Relaxed structures: PbSi2Ge3

The amount of As in PbSi2Ge3 was varied, by putting it in place of one Ge atom (next to 2 Pb and 2 Si) in cells of 54, 30 and 12 atoms. In each cell the atoms and the lattice relaxed.

As substituting for Ge (next to 2 Pb and 2 Si) in PbSi2Ge3 (Imm2), 3.7% As, relaxed in PBEsol:
{"group": "Imm2", "cell": {"a": 12.19, "b": 12.236, "c": 17.48}, "sites": [["As", "2a", 0, 0, 0.7362], ["Ge", "2a", 0, 0, 0.0685], ["Ge", "2a", 0, 0, 0.4012], ["Ge", "4c", 0.1642, 0.5, 0.2328], ["Ge", "4c", 0.1658, 0.5, 0.9012], ["Ge", "4c", 0.1669, 0.5, 0.5684], ["Ge", "4d", 0, 0.3167, 0.424], ["Ge", "4d", 0, 0.3169, 0.7575], ["Ge", "4d", 0, 0.3178, 0.09], ["Ge", "8e", 0.1663, 0.1846, 0.9246], ["Ge", "8e", 0.1665, 0.182, 0.2571], ["Ge", "8e", 0.1672, 0.1809, 0.5901], ["Pb", "2b", 0, 0.5, 0.0008], ["Pb", "2b", 0, 0.5, 0.3357], ["Pb", "2b", 0, 0.5, 0.6673], ["Pb", "4c", 0.1666, 0, 0.1675], ["Pb", "4c", 0.167, 0, 0.4997], ["Pb", "4c", 0.1747, 0, 0.8366], ["Si", "4d", 0, 0.1694, 0.0003], ["Si", "4d", 0, 0.1695, 0.3331], ["Si", "4d", 0, 0.1699, 0.6661], ["Si", "8e", 0.1661, 0.3303, 0.5004], ["Si", "8e", 0.1663, 0.3292, 0.1663], ["Si", "8e", 0.1669, 0.3306, 0.833]]}

As substituting for Ge (next to 2 Pb and 2 Si) in PbSi2Ge3 (Imm2), 6.67% As, relaxed in PBEsol:
30
Lattice="6.0884 6.1225 2.9206 6.0884 -6.1225 2.9206 8.1149 0 -5.8352" pbc="T T T"
Pb 8.193 0 -5.782
Si 10.145 -2.072 -2.924
Si 10.145 2.072 -2.924
Ge 14.187 0 -1.769
Ge 6.065 0 -1.727
Ge 10.159 0 -1.725
Ge 10.157 -3.861 -1.327
Ge 14.19 -3.865 -1.313
Ge 10.157 3.861 -1.327
Ge 14.19 3.865 -1.313
Si 8.128 -4.033 0.002
Si 12.166 -4.041 0.016
Pb 4.044 0 0.031
Pb 8.109 0 -0.001
Pb 12.19 0 0.024
Si 8.128 4.033 0.002
Si 12.166 4.041 0.016
Pb 16.144 0 0.054
Ge 4.057 -2.255 1.59
Ge 8.119 -2.22 1.582
Ge 12.187 -2.227 1.594
Ge 8.119 2.22 1.582
Ge 12.187 2.227 1.594
Ge 4.057 2.255 1.59
Si 6.09 -2.09 2.909
Si 10.149 -2.08 2.909
Si 6.09 2.09 2.909
Si 10.149 2.08 2.909
As 10.143 0 4.125
Ge 14.221 0 4.081

As substituting for Ge (next to 2 Pb and 2 Si) in PbSi2Ge3 (Imm2), 16.7% As, relaxed in PBEsol:
12
Lattice="2.0136 6.1303 2.9384 -2.0136 6.1303 -2.9384 -4.0367 0 5.8834" pbc="T T T"
Ge -4.043 6.13 1.138
As 0.004 6.13 1.164
Ge -0.01 2.291 1.617
Ge -0.01 9.97 1.617
Si -2.024 2.097 2.944
Si -2.024 10.164 2.944
Pb -5.987 6.13 3.012
Pb -2.083 6.13 2.986
Ge -2.011 3.871 4.545
Ge -2.011 8.389 4.545
Si -4.028 4.041 5.864
Si -4.028 8.219 5.864
